Crystal record: RbGdTa2O7 (P4/mmm)

The starting structure is that of CsLaNb2O7 (P4/mmm), with La replaced by Gd, Cs replaced by Rb, and Nb replaced by Ta.

Method
VASP relaxed the atoms and the lattice in PBE+U, with PBE PAW potentials (O, Rb_sv, Gd, Ta_pv), a 520 eV cutoff, Gaussian smearing of 0.05 eV, U = 6 eV on Gd f and 6×6×2 k-points along the computed cell's own vectors. The spins are collinear and spin–orbit coupling is left out, so no moment has an orbital part. An atom's moment is the part within a sphere round it, so the atoms' moments needn't add up to the cell's. In a test, a search of spin orders like the one below ended with antiparallel spins for three in four known antiferromagnets, and with parallel ones for seven in eight ferromagnets.

Computing times, on virtual CPUs of a shared server
Method | k-points | Work | Runs | Total CPU time
PBE+U (VASP) | 6×6×2 | 1 cell of 11 atoms, relaxed | 6 | 4.4 h
A total includes any relaxation, mostly from another method's geometry, and further runs for band edges, spin states, other properties or references, whose cells and meshes can differ.

A machine-learned potential finds that the relaxed structure, once disturbed, distorts and gains about 52 meV per atom or more. The PBE+U formation energy is against the pure elements, each relaxed by the same method. It includes the fitted corrections of Wang et al. (2021) that the Materials Project uses: −0.687 eV for each O. In a test on known compounds, such values lay typically 0.05 eV per atom from measured enthalpies, and over 0.18 in one case of ten. It doesn't show whether the crystal is stable against other compounds.

Structure
The crystal is tetragonal, P4/mmm (No. 123), with a = 3.893 Å, c = 11.280 Å. These and the sites are of the conventional cell, and the computed one has 11 atoms.

Element | Site | Position | Spin moment in PBE+U (μB)
O | 2h | 1/2, 1/2, 0.3577 | 0.00
O | 4i | 0, 1/2, 0.1578 | −0.01
O | 1c | 1/2, 1/2, 0 | −0.02
Rb | 1b | 0, 0, 1/2 | 0.00
Gd | 1a | 0, 0, 0 | 6.84
Ta | 2h | 1/2, 1/2, 0.1974 | 0.00

Results
Net spin moment of the 11-atom cell: PBE+U gives 7.00 μB
Formation energy: PBE+U gives −3.318 eV/atom
Volume: PBE+U gives 15.54 Å³ per atom

In PBE+U the state given has parallel spins, and a gap at the computed k-points. Its spins started with sizes of 7 μB on Gd. The crystal was first relaxed from a start with parallel spins, and two other patterns of signs were then tried at that geometry. The first state is the one given. The nearest other had antiparallel spins that cancel, and lay within 1 meV per atom of Gd of it, above or below. So small a difference leaves the true order open. The relaxation kept the symmetry of the atoms and their starting spins. Any distortions of under 0.02 Å were then averaged out.